Relaxed structures: Pd3AuSn

Films of Pd3AuSn with (001) faces were cut to different thicknesses. Each has the bulk's composition, and bare surfaces. Indices refer to the conventional cell of the ordered crystal (C2/c). The in-plane lattice was held at the bulk's, and all atoms relaxed.

Pd3AuSn (C2/c), relaxed in PBEsol:
{"group": "C2/c", "cell": {"a": 4.727, "b": 14.763, "c": 4.739, "beta": 104.17}, "sites": [["Au", "4e", 0, 0.1465, 0.75], ["Pd", "4e", 0, 0.051, 0.25], ["Pd", "4e", 0, 0.2498, 0.25], ["Pd", "4e", 0, 0.448, 0.25], ["Sn", "4e", 0, 0.3556, 0.75]]}

The (001) surface of Pd3AuSn (C2/c), 4.6 Å film, relaxed in r2SCAN:
10
Lattice="4.7647 0 0 -2.3824 7.4343 0 0 0 15.2975" pbc="T T F"
Au -1.444 5.265 6.345
Sn 3.291 2.131 6.453
Pd 0.918 6.623 6.545
Pd 0.897 0.768 6.552
Pd 0.979 3.717 6.641
Pd -1.026 3.717 8.657
Pd -0.944 6.666 8.746
Pd 3.8 0.811 8.752
Sn 1.427 5.303 8.845
Au 1.397 2.169 8.953

The (001) surface of Pd3AuSn (C2/c), 4.6 Å film, relaxed in PBEsol:
10
Lattice="4.7274 0 0 -2.3637 7.381 0 0 0 15.2975" pbc="T T F"
Au -1.446 5.227 6.377
Sn 3.253 2.126 6.451
Pd 0.877 0.748 6.556
Pd 0.951 3.692 6.632
Pd 0.897 6.58 6.556
Pd 3.784 0.801 8.742
Pd -0.998 3.689 8.665
Pd -0.924 6.633 8.742
Sn 1.428 5.255 8.847
Au 1.399 2.154 8.921

The (001) surface of Pd3AuSn (C2/c), 6.9 Å film, relaxed in r2SCAN:
15
Lattice="4.7647 0 0 -2.3824 7.4343 0 0 0 17.5951" pbc="T T F"
Au -1.438 5.256 6.394
Pd 0.891 0.741 6.522
Sn 3.309 2.154 6.471
Pd 0.916 6.666 6.53
Pd 0.945 3.733 6.616
Pd 3.842 0.779 8.798
Au 1.46 2.144 8.798
Pd -0.923 3.727 8.798
Sn 1.46 5.321 8.798
Pd -0.923 6.637 8.798
Pd 1.974 3.733 10.979
Pd 2.028 0.741 11.073
Sn -0.39 2.154 11.124
Pd 2.003 6.666 11.065
Au -0.408 5.256 11.201

The (001) surface of Pd3AuSn (C2/c), 6.9 Å film, relaxed in PBEsol:
15
Lattice="4.7274 0 0 -2.3637 7.381 0 0 0 17.5951" pbc="T T F"
Au -1.441 5.22 6.422
Pd 0.87 0.726 6.549
Sn 3.269 2.147 6.476
Pd 0.922 3.704 6.616
Pd 0.893 6.617 6.551
Pd 3.812 0.775 8.798
Au 1.448 2.137 8.798
Pd -0.915 3.701 8.798
Sn 1.448 5.266 8.798
Pd -0.915 6.601 8.798
Pd 2.026 0.726 11.046
Pd 1.974 3.704 10.979
Pd 2.003 6.617 11.045
Sn -0.373 2.147 11.119
Au -0.39 5.22 11.173

The (001) surface of Pd3AuSn (C2/c), 9.2 Å film, relaxed in r2SCAN:
20
Lattice="4.7647 0 0 -2.3824 7.4343 0 0 0 19.8926" pbc="T T F"
Sn 3.266 2.178 6.448
Au -1.467 5.279 6.361
Pd 0.854 0.771 6.507
Pd 0.881 6.688 6.543
Pd 0.921 3.741 6.603
Pd 3.814 0.794 8.798
Au 1.431 2.172 8.822
Pd -0.978 3.736 8.783
Sn 1.456 5.308 8.778
Pd -0.955 6.668 8.773
Pd 2.075 0.767 11.12
Sn -0.335 2.126 11.115
Pd 2.098 3.699 11.11
Au -0.31 5.262 11.071
Pd 2.071 6.641 11.095
Pd 0.24 0.747 13.35
Pd 0.2 3.693 13.289
Sn 2.62 5.257 13.444
Pd 0.266 6.663 13.386
Au 2.588 2.155 13.531

The (001) surface of Pd3AuSn (C2/c), 9.2 Å film, relaxed in PBEsol:
20
Lattice="4.7274 0 0 -2.3637 7.381 0 0 0 19.8926" pbc="T T F"
Au -1.468 5.234 6.41
Pd 0.839 0.744 6.541
Sn 3.233 2.163 6.459
Pd 0.897 3.709 6.611
Pd 0.861 6.633 6.572
Pd 3.79 0.783 8.805
Au 1.428 2.155 8.817
Pd -0.954 3.705 8.802
Sn 1.448 5.253 8.791
Pd -0.942 6.624 8.792
Pd 2.054 0.757 11.1
Sn -0.336 2.128 11.102
Pd 2.066 3.676 11.091
Au -0.316 5.226 11.075
Pd 2.049 6.598 11.087
Pd 0.251 0.748 13.32
Pd 0.215 3.672 13.282
Sn 2.607 5.218 13.433
Pd 0.273 6.637 13.352
Au 2.58 2.147 13.482
